Mg2Zn5Se7 (R3m)

This crystal was modelled from Mg2Zn5S7 (R3m; itself made from ZnS by substitution) by replacing S by Se.

We optimised the atoms and lattice with plane-wave r2SCAN, keeping the symmetry. We then ran the hybrid HSE06 on the result.

Computing times, on virtual CPUs of a shared AMD EPYC server
Method | k-points | One run
r2SCAN | 7×7×7 | 2.4 min on 2 CPUs
CAM-B3LYP | 4×4×4 | 98 s on 6 CPUs
HSE06 | 4×4×4 | 52 s on 6 CPUs
One run is the wall time to compute the 14-atom cell from scratch, at fixed geometry with those k-points, plus any analysis of its bands, orbitals and charges, which differs between methods.

For the thermal conductivity, force constants were fitted to randomly displaced supercells, with k-meshes of their own, for the phonons' Boltzmann equation with three-phonon, four-phonon and isotope scattering. The crystal is perfect, ordered and at its 0 K volume, and conduction and scattering by electrons are left out. With r2SCAN or PBEsol, half of about 90 measured crystals came within a fifth and nine in ten within a factor of 2, not counting the softest and most anharmonic, for which no value is given. Where no program gave Born charges under r2SCAN, PBEsol's were used, which in eleven tests changed a value by up to 4%. A random alloy can conduct several times less than an ordered one, and tens of times less if its masses differ widely. A learned potential lacks long-range dipole forces, and is typically 10 to 25% from DFT.

Band gap (eV): r2SCAN gives 2.06, HSE06 gives 2.59
Formation energy (eV/atom): r2SCAN gives −1.012
Volume per atom (Å³): r2SCAN gives 23.72
Mean lattice thermal conductivity at 300 K (W/(m K)): r2SCAN gives 11.4

In r2SCAN the gap is direct; the valence edge is mainly Se p; the conduction edge is mainly Zn s and Se s. CAM-B3LYP typically makes a semiconductor's gap 2.5 eV too wide. The hybrid CAM-B3LYP in a DFT program disagrees on the band gap, giving 5.12 eV. PBEsol in a DFT program disagrees on the band gap, giving 1.41 eV.

A sample of this composition has been made, with a cell that fits P63mc (Paszkowicz et al., 1998).

At 0 K, r2SCAN finds no imaginary vibration at the zone centre, though PBEsol in a DFT program finds a vibration that is very soft or unstable.

The crystal is trigonal (R3m). Its primitive cell in POSCAR format:
Mg2Zn5Se7
1.0
-4.0529 0 0
2.0265 -3.5099 0
2.0265 1.17 23.3398
Mg Se Zn
2 7 5
Direct
0.4259 0.7129 0.1388
0.86 0.43 0.2901
0.0657 0.0328 0.0985
0.4993 0.7497 0.249
0.9338 0.4669 0.4006
0.6939 0.8469 0.5408
0.1203 0.5602 0.6805
0.8798 0.9399 0.8197
0.6395 0.3198 0.9593
0.9956 0.9978 0.9934
0.6237 0.8119 0.4356
0.0501 0.525 0.5751
0.8097 0.9049 0.7146
0.5693 0.2847 0.854